Computed properties of LiScI4 (P2/m)

This crystal was built from LiYI4 (P2/m) by replacing Y by Sc.

Structure relaxed by HSE06+D3 in the program VASP. Also run on that structure: r2SCAN (VASP). Relaxed separately: r2SCAN+D3(BJ) (our DFT code) and the machine-learned potential PET-OMAD-S+D3(BJ).

Computing times, on virtual CPUs of a shared AMD EPYC server
Method | k-points | One run
HSE06+D3 (VASP) | 3×4×3 | not given
r2SCAN+D3(BJ) (our DFT code) | 4×6×4 | 38 s on 1 CPU
r2SCAN (VASP) | 4×6×4 | not given
TASK (GPAW) | 4×6×4 | not given
HISS+SOC (our DFT code) | 2×3×2 | 1.9 min on 2 CPUs
PET-OMAD-S+D3(BJ) | n/a | under 1 s on 1 CPU
One run is the wall time to compute the 6-atom cell from scratch, at fixed geometry with those k-points, plus any analysis of its bands, orbitals and charges, which differs between methods. Semilocal runs correct the energies, forces and stresses of HSE06+D3 (VASP) for a coarse k-mesh, and a single run's time leaves them out.

Spin-orbit coupling is left out of the properties listed below, though the crystal holds I. The formation energy's elemental references include the I2 molecule. HSE06+D3 (VASP): In tests on layered crystals, this functional mostly had a layer's own lattice within 1%, but put the layers 2 to 3% too far apart. The HSE06+D3 k-mesh is coarse, which can put its gap about 0.05 eV off.

The crystal is monoclinic, P2/m (No. 10), with a = 7.233 Å, b = 4.164 Å, c = 7.405 Å, β = 107.4°. Its sites are Li 1a (0, 0, 0); Sc 1e (1/2, 1/2, 0); I 2m (0.731, 0, 0.241), 2n (0.247, 1/2, 0.227). Li has 6 I at 2.93 to 3.01 Å; Sc has 6 I at 2.83 to 2.92 Å.

Property | Method and value
Band gap (eV) | HSE06+D3 gives 2.59, r2SCAN+D3(BJ) gives 1.83, r2SCAN gives 1.88
Formation energy (eV/atom) | r2SCAN+D3(BJ) gives −1.663, PET-OMAD-S+D3(BJ) gives −1.589
Volume per atom (Å³) | HSE06+D3 gives 35.47, r2SCAN+D3(BJ) gives 34.40, PET-OMAD-S+D3(BJ) gives 30.28
Bulk modulus (GPa) | PET-OMAD-S+D3(BJ) gives 21
Shear modulus (GPa) | PET-OMAD-S+D3(BJ) gives 12
Highest TO phonon at Γ (cm⁻¹) | HSE06+D3 gives 285, r2SCAN+D3(BJ) gives 280, PET-OMAD-S+D3(BJ) gives 292

In HSE06+D3 the valence edge is mainly I p; the conduction edge is mainly Sc d.

At 0 K, HSE06+D3 finds no imaginary vibration at the zone centre.